Crystal record: MgLaZn2Cd (I-4m2)

This crystal was derived from MgLaZn2In (I-4m2) by replacing In by Cd.

The geometry is from r2SCAN (our DFT code, 500 eV cutoff) under symmetry constraints. Values from PBEsol (our DFT code) follow a separate relaxation.

Computing times, on virtual CPUs of a shared AMD EPYC server
Method | k-points | One run
r2SCAN (our DFT code) | 8×8×8 | 54 s on 1 CPU
PBEsol (our DFT code) | 8×8×8 | 24 s on 1 CPU
rSCAN (GPAW) | 8×8×8 | not given
TM (VASP) | 8×8×8 | not given
HSE06 (our DFT code) | 7×7×7 | 56 s on 4 CPUs
HISS (our DFT code) | 7×7×7 | 65 s on 4 CPUs
One run is the wall time to compute the 5-atom cell from scratch, at fixed geometry with those k-points, plus any analysis of its bands, orbitals and charges, which differs between methods.

The plasma energy is the unscreened one, from the bands' slopes on the Fermi surface, which was sampled on a fine grid of its own, and not on the k-mesh. It is not the plasmon's energy, which is shifted by transitions between bands. Among metals that have been measured, Drude fits to optical data mostly come within 10% of such values for simple and noble metals. They are up to about 40% lower for transition metals and their compounds, and lower still for strongly correlated ones. The mean over directions is a root mean square. The product ρλ of resistivity and mean free path follows from the Fermi surface alone, which was sampled on a fine grid of its own, and not on the k-mesh. It assumes one mean free path λ for all electrons, and gives neither ρ nor λ by itself. The smaller it is, the less resistivity a thin film's or wire's surfaces add. As a guide to real films it is rough: among metals that have been measured, fits to resistivity against thickness match it for some, and are larger for most, at times tenfold. The mean over directions is a harmonic one, and can be far from the value in any one direction: here the values in the basal plane and along c differ by a factor of up to 1.7.

data_MgLaZn2Cd
_symmetry_space_group_name_H-M 'I-4m2'
_symmetry_Int_Tables_number 119
_cell_length_a 4.336
_cell_length_b 4.336
_cell_length_c 11.92
_cell_angle_alpha 90
_cell_angle_beta 90
_cell_angle_gamma 90
loop_
_atom_site_label
_atom_site_fract_x
_atom_site_fract_y
_atom_site_fract_z
Mg1 0 0.5 0.25
Zn1 0 0 0.3956
Cd1 0.5 0 0.25
La1 0 0 0

Formation energy (eV/atom): r2SCAN gives −0.316, PBEsol gives −0.273
Volume per atom (Å³): r2SCAN gives 22.41, PBEsol gives 21.70
Drude plasma energy (mean over directions), in eV: r2SCAN gives 4.91, PBEsol gives 4.59
Resistivity times mean free path, ρλ (mean over directions), in 10⁻¹⁶ Ω m²: r2SCAN gives 11.3, PBEsol gives 11.7

It has no band gap in r2SCAN. It has none in HSE06 or HISS either.

At 0 K, PBEsol finds it unstable against strain.